Monoclinic Ni4LiSb from first principles

This crystal was derived from Ni4ZnSb (C2/m) by replacing Zn by Ag, then replacing Ag by Li.

Our DFT code relaxed the cell in r2SCAN, with our DFT code's soft PAW datasets, plane waves to 500 eV, Gaussian smearing of 0.1 eV. A copy was also relaxed with the hybrid HSE06 (our DFT code), PBEsol (our DFT code) and the machine-learned potential MACE-MPA-0.

Computing times, on virtual CPUs of a shared AMD EPYC server
Method | k-points | One run
r2SCAN (our DFT code) | 9×9×8 | 82 s on 1 CPU
PBEsol (our DFT code) | 9×9×8 | 55 s on 1 CPU
r2SCAN+rVV10 (our DFT code) | 9×9×8 | 44 s on 1 CPU
HSE06 (our DFT code) | 7×7×7 | 46 s on 4 CPUs
MACE-MPA-0 | n/a | under 1 s on 1 CPU
PBEsol+DMFT (w2dynamics) | 10×10×10 | not given
One run is the wall time to compute the 6-atom cell from scratch, at fixed geometry with those k-points, plus any analysis of its bands, orbitals and charges, which differs between methods. DMFT's k-points and times are for primitive cells, which can have fewer atoms, and one run covers its bands and all the iterations of its loop.

The cell's proportions changed by 69% as it relaxed. To within 0.02 Å, the relaxed crystal has the higher symmetry Cmmm. In a test of crystals so near a higher symmetry, about one in twenty had stopped over 1 meV per atom short of its minimum. The properties listed below are for a state with no moment on Ni. HSE06 tends to make a metal's bands too wide and its moments too large, so a GGA is often nearer to measurement. The density of states is a broadened average over interpolated bands, and can be 20% or more from the value at the Fermi level itself. A review of the runs doubts the density of states from HSE06 (our DFT code), as the k-mesh, or the interpolation on it, may be too coarse.

Property | r2SCAN | HSE06 | PBEsol | MACE-MPA-0
Formation energy (eV/atom) | −0.100 | −0.116 | −0.158 | −0.141
Volume per atom (Å³) | 12.02 | 12.01 | 11.87 | 12.35
Bulk modulus (GPa) | n/a | 147 | 156 | 140
Density of states at E_F (states/eV per atom) | 0.76 | 0.49 | 0.79 | n/a
Shear modulus (GPa) | n/a | 51 | 68 | 59
Debye temperature from elasticity (K) | n/a | 360 | 412 | 389
Highest phonon at Γ (cm⁻¹) | 497 | 478 | 503 | 479

It has no band gap in r2SCAN, and the states at the Fermi level are mainly Ni d. It has none in HSE06 either. SOGGA11 in the program VASP disagrees on the formation energy, giving −0.282 eV/atom. Dynamical mean-field theory (PBEsol+DMFT in w2dynamics; U = 8.5 eV and J = 0.93 eV on Ni d; a static U of 2 eV on Sb p) describes the paramagnet at 600 K. Such results depend on U and J, and some true Mott insulators stay metals. The paramagnet is a Fermi liquid. It has a mass enhancement of 1.7 and no large unscreened d moment.

At 0 K, r2SCAN finds no imaginary vibration at the zone centre.

The crystal is monoclinic (C2/m). Its primitive cell in extended XYZ format, in Å:
6
Lattice="1.8663 -5.1262 0.211 1.8663 5.1262 0.211 -0.4197 0 3.7224" pbc="T T T"
Ni 1.866 -1.759 0.211
Ni 1.866 1.759 0.211
Ni 1.656 -3.358 2.072
Ni 1.656 3.358 2.072
Li 0 0 0
Sb 1.656 0 2.072